Crystal record: SrZrNi2Sb2 (R3m)

SrZrNi2Sb2 was modelled from SrTiNi2Sb2 (R3m; itself made from YNiSb by substitution) by replacing Ti by Zr.

We optimised the atoms and lattice with plane-wave PBE in GPAW, keeping the symmetry. For comparison we relaxed it with the machine-learned potential MACE-MPA-0.

Computing times, on virtual CPUs of a shared server
Method | k-points | One run
PBE (GPAW) | 9×9×9 | 5.1 min on 8 CPUs
MS2 (VASP) | 9×9×9 | not given
MACE-MPA-0 | n/a | under 1 s on 1 CPU
One run is the wall time to compute the 6-atom cell from scratch, at fixed geometry with those k-points, plus any analysis of its bands, orbitals and charges, which differs between methods.

The density of states is a broadened average over interpolated bands, and can be 20% or more from the value at the Fermi level itself. The properties listed below are for a state with no moment on Ni.

The crystal is trigonal (R3m). Its primitive cell in extended XYZ format, in Å:
6
Lattice="2.1969 3.8052 0 -2.1969 3.8052 0 0 -2.5368 8.086" pbc="T T T"
Zr 0 0 6.132
Ni 0 5.074 5.288
Ni 0 2.537 0.444
Sr 0 5.074 2.102
Sb 0 5.074 7.949
Sb 0 2.537 4.365

At 0 K, MACE-MPA-0 finds no imaginary vibration in a supercell of 24 atoms.

Property | Method and value
Formation energy (eV/atom) | PBE gives −0.682, MACE-MPA-0 gives −0.675
Volume per atom (Å³) | PBE gives 22.53, MACE-MPA-0 gives 22.86
Bulk modulus (GPa) | MACE-MPA-0 gives 59
Density of states at E_F (states/eV per atom) | PBE gives 0.23

It has no band gap in PBE, and the states at the Fermi level are mainly Ni d and Zr d.